Relaxed structures: Hf4NbZn5

Films of Hf4NbZn5 with (101) faces were cut to different thicknesses. Each has the bulk's composition, and bare surfaces. Indices refer to the conventional cell of the ordered crystal (P4/mmm). On the cubic axes of the simpler crystal in which Nb and Hf aren't told apart, (101) is of the type {510}. The in-plane lattice was held at the bulk's, and all atoms relaxed.

The (101) surface of Hf4NbZn5 (P4/mmm), 6.5 Å film, relaxed in r2SCAN:
20
Lattice="16.0261 0 0 0 3.3235 0 0 0 18.9202" pbc="T T F"
Zn 0.746 1.662 6.264
Hf 9.39 0 6.987
Zn 4.177 1.662 7.073
Hf 12.45 0 7.276
Zn 7.224 1.662 7.677
Nb 15.187 0 7.769
Hf 2.122 0 8.056
Zn 10.687 1.662 8.824
Hf 5.338 0 9.015
Zn 13.491 1.662 9.263
Zn 0.345 1.662 9.657
Hf 8.498 0 9.905
Zn 3.149 1.662 10.096
Hf 11.715 0 10.864
Nb 14.675 0 11.152
Zn 6.612 1.662 11.243
Hf 1.386 0 11.644
Zn 9.659 1.662 11.847
Hf 4.446 0 11.933
Zn 13.09 1.662 12.656

The (101) surface of Hf4NbZn5 (P4/mmm), 6.5 Å film, relaxed in PBEsol:
20
Lattice="15.6212 0 0 0 3.3337 0 0 0 18.9202" pbc="T T F"
Zn 0.793 1.667 6.285
Hf 9.165 0 6.972
Zn 4.12 1.667 7.105
Hf 12.169 0 7.253
Zn 6.996 1.667 7.669
Nb 14.836 0 7.773
Hf 2.088 0 8.119
Zn 10.446 1.667 8.769
Hf 5.194 0 9.078
Zn 13.173 1.667 9.241
Zn 0.313 1.667 9.679
Hf 8.293 0 9.842
Zn 3.041 1.667 10.151
Hf 11.399 0 10.801
Nb 14.272 0 11.147
Zn 6.491 1.667 11.252
Hf 1.318 0 11.667
Zn 9.366 1.667 11.815
Hf 4.322 0 11.948
Zn 12.694 1.667 12.635

The (101) surface of Hf4NbZn5 (P4/mmm), 9.8 Å film, relaxed in r2SCAN:
30
Lattice="16.0261 0 0 0 3.3235 0 0 0 22.1772" pbc="T T F"
Zn 0.98 1.662 6.349
Hf 9.295 0 6.909
Hf 12.434 0 7.2
Zn 4.112 1.662 7.187
Nb 15.204 0 7.633
Zn 7.166 1.662 7.662
Hf 2.13 0 8.278
Zn 10.592 1.662 8.696
Hf 5.338 0 9.059
Zn 13.529 1.662 9.122
Zn 0.192 1.662 9.588
Hf 8.475 0 9.832
Zn 3.361 1.662 10.347
Hf 11.716 0 10.617
Nb 14.566 0 11.089
Zn 6.553 1.662 11.089
Hf 1.39 0 11.56
Zn 9.745 1.662 11.83
Hf 4.631 0 12.345
Zn 12.914 1.662 12.589
Hf 7.768 0 13.119
Zn 15.603 1.662 13.055
Zn 2.514 1.662 13.481
Hf 10.977 0 13.9
Nb 13.928 0 14.544
Zn 5.94 1.662 14.515
Hf 0.672 0 14.977
Zn 8.995 1.662 14.99
Hf 3.811 0 15.268
Zn 12.126 1.662 15.828

The (101) surface of Hf4NbZn5 (P4/mmm), 9.8 Å film, relaxed in PBEsol:
30
Lattice="15.6212 0 0 0 3.3337 0 0 0 22.1772" pbc="T T F"
Zn 1.004 1.667 6.394
Hf 9.113 0 6.917
Hf 12.138 0 7.176
Zn 4.048 1.667 7.172
Nb 14.836 0 7.668
Zn 6.976 1.667 7.656
Hf 2.115 0 8.324
Zn 10.381 1.667 8.686
Hf 5.207 0 9.073
Zn 13.179 1.667 9.122
Zn 0.189 1.667 9.601
Hf 8.273 0 9.802
Zn 3.309 1.667 10.383
Hf 11.419 0 10.62
Nb 14.198 0 11.089
Zn 6.388 1.667 11.089
Hf 1.356 0 11.557
Zn 9.466 1.667 11.794
Hf 4.502 0 12.375
Zn 12.586 1.667 12.576
Hf 7.568 0 13.104
Zn 15.217 1.667 13.056
Zn 2.394 1.667 13.491
Hf 10.66 0 13.853
Nb 13.56 0 14.509
Zn 5.799 1.667 14.522
Hf 0.637 0 15.001
Zn 8.728 1.667 15.006
Hf 3.662 0 15.26
Zn 11.771 1.667 15.783

The (101) surface of Hf4NbZn5 (P4/mmm), 13.0 Å film, relaxed in r2SCAN:
40
Lattice="16.0261 0 0 0 3.3235 0 0 0 25.4341" pbc="T T F"
Zn 0.997 1.662 6.361
Hf 9.262 0 6.87
Hf 12.425 0 7.176
Zn 4.125 1.662 7.186
Nb 15.223 0 7.635
Zn 7.157 1.662 7.67
Hf 2.146 0 8.295
Zn 10.549 1.662 8.648
Hf 5.333 0 9.071
Zn 13.525 1.662 9.076
Zn 0.243 1.662 9.61
Hf 8.456 0 9.825
Zn 3.361 1.662 10.348
Hf 11.696 0 10.541
Nb 14.561 0 11.023
Zn 6.519 1.662 11.119
Hf 1.421 0 11.639
Zn 9.763 1.662 11.773
Hf 4.565 0 12.373
Zn 12.858 1.662 12.471
Zn 15.544 1.662 12.963
Hf 7.811 0 13.061
Zn 2.614 1.662 13.661
Hf 10.955 0 13.795
Zn 5.857 1.662 14.316
Nb 13.841 0 14.412
Hf 0.681 0 14.893
Zn 9.015 1.662 15.086
Hf 3.921 0 15.609
Zn 12.133 1.662 15.824
Hf 7.043 0 16.363
Zn 14.877 1.662 16.358
Zn 1.827 1.662 16.786
Hf 10.23 0 17.139
Nb 13.179 0 17.799
Zn 5.219 1.662 17.765
Zn 8.251 1.662 18.248
Hf 15.977 0 18.258
Hf 3.115 0 18.565
Zn 11.379 1.662 19.073

The (101) surface of Hf4NbZn5 (P4/mmm), 13.0 Å film, relaxed in PBEsol:
40
Lattice="15.6212 0 0 0 3.3337 0 0 0 25.4341" pbc="T T F"
Zn 1.031 1.667 6.384
Hf 9.104 0 6.872
Hf 12.162 0 7.165
Zn 4.076 1.667 7.171
Nb 14.878 0 7.666
Zn 7.003 1.667 7.66
Hf 2.135 0 8.322
Zn 10.355 1.667 8.639
Hf 5.229 0 9.074
Zn 13.205 1.667 9.084
Zn 0.26 1.667 9.627
Hf 8.279 0 9.801
Zn 3.311 1.667 10.362
Hf 11.416 0 10.548
Nb 14.208 0 11.029
Zn 6.381 1.667 11.1
Hf 1.404 0 11.646
Zn 9.507 1.667 11.764
Hf 4.464 0 12.375
Zn 12.536 1.667 12.472
Zn 15.149 1.667 12.962
Hf 7.6 0 13.059
Zn 2.556 1.667 13.67
Hf 10.66 0 13.788
Zn 5.683 1.667 14.334
Nb 13.477 0 14.405
Hf 0.647 0 14.886
Zn 8.752 1.667 15.072
Hf 3.785 0 15.633
Zn 11.804 1.667 15.807
Hf 6.834 0 16.361
Zn 14.48 1.667 16.35
Zn 1.709 1.667 16.795
Hf 9.928 0 17.113
Nb 12.807 0 17.768
Zn 5.061 1.667 17.775
Hf 15.522 0 18.27
Zn 7.988 1.667 18.263
Hf 2.959 0 18.562
Zn 11.032 1.667 19.05
